Relaxed structures: NaIn3

In NaIn3, every Na atom was replaced by Li, Mg or La. Each began in the structure of NaIn3, and the atoms and the lattice relaxed within its symmetry.

NaIn3 (Pm-3m), relaxed in PBEsol (GPAW):
{"group": "Pm-3m", "cell": {"a": 4.605}, "sites": [["In", "3c", 0, 0.5, 0.5], ["Na", "1a", 0, 0, 0]]}

LiIn3 (Pm-3m), relaxed in PBEsol (GPAW):
{"group": "Pm-3m", "cell": {"a": 4.463}, "sites": [["In", "3c", 0, 0.5, 0.5], ["Li", "1a", 0, 0, 0]]}

MgIn3 (Pm-3m), relaxed in PBEsol (GPAW):
{"group": "Pm-3m", "cell": {"a": 4.551}, "sites": [["In", "3c", 0, 0.5, 0.5], ["Mg", "1a", 0, 0, 0]]}

MgIn3 (Pm-3m), held on the lattice of NaIn3, relaxed in PBEsol (GPAW):
{"group": "Pm-3m", "cell": {"a": 4.605}, "sites": [["In", "3c", 0, 0.5, 0.5], ["Mg", "1a", 0, 0, 0]]}
